Relaxed structures: SiC

One point defect at a time was put into SiC: C vacancy; Si vacancy; Li interstitial. The perfect cell has 36 atoms. Its lattice was held, and the atoms relaxed.

A neutral C vacancy in SiC (P63mc), 36-atom cell, spin-polarized, relaxed in PBE (GPAW):
{"group": "R3m", "cell": {"a": 9.29, "c": 15.248}, "sites": [["C", "3a", 0, 0, 0.0691], ["C", "3a", 0, 0, 0.7366], ["C", "9b", 0.1102, 0.5551, 0.9021], ["C", "9b", 0.1109, 0.5555, 0.5693], ["C", "9b", 0.111, 0.5555, 0.2373], ["C", "18c", 0.0018, 0.3349, 0.0693], ["Si", "3a", 0, 0, 0.277], ["Si", "3a", 0, 0, 0.6118], ["Si", "3a", 0, 0, 0.9441], ["Si", "9b", 0.1079, 0.2158, 0.4455], ["Si", "9b", 0.1108, 0.2215, 0.7779], ["Si", "9b", 0.1109, 0.5555, 0.7771], ["Si", "18c", 0.0007, 0.3339, 0.9442]]}

A neutral Si vacancy in SiC (P63mc), 36-atom cell, relaxed in PBE (GPAW):
{"group": "R3m", "cell": {"a": 9.29, "c": 15.248}, "sites": [["C", "3a", 0, 0, 0.0712], ["C", "3a", 0, 0, 0.413], ["C", "3a", 0, 0, 0.7356], ["C", "9b", 0.0868, 0.5434, 0.8998], ["C", "9b", 0.1105, 0.5553, 0.2356], ["C", "9b", 0.1107, 0.2214, 0.9028], ["C", "18c", 0.0001, 0.3344, 0.4027], ["Si", "3a", 0, 0, 0.6097], ["Si", "3a", 0, 0, 0.945], ["Si", "9b", 0.1104, 0.5552, 0.1091], ["Si", "9b", 0.1104, 0.5552, 0.7784], ["Si", "9b", 0.1109, 0.2218, 0.7774], ["Si", "18c", 0.0003, 0.3357, 0.612]]}

A neutral Li interstitial in SiC (P63mc), 36-atom cell, spin-polarized, relaxed in PBE (GPAW):
{"group": "R3m", "cell": {"a": 9.29, "c": 15.248}, "sites": [["C", "9b", 0.1101, 0.5551, 0.9573], ["C", "9b", 0.1103, 0.2205, 0.9585], ["C", "9b", 0.1111, 0.2222, 0.625], ["C", "9b", 0.2174, 0.1087, 0.4575], ["C", "9b", 0.2212, 0.1106, 0.1256], ["C", "9b", 0.2222, 0.4444, 0.4582], ["Li", "3a", 0, 0, 0.2387], ["Si", "9b", 0.1002, 0.5501, 0.8296], ["Si", "9b", 0.1096, 0.5548, 0.1671], ["Si", "9b", 0.1111, 0.5556, 0.5001], ["Si", "9b", 0.2193, 0.4386, 0.001], ["Si", "9b", 0.2219, 0.111, 0.6668], ["Si", "9b", 0.222, 0.4441, 0.6668]]}
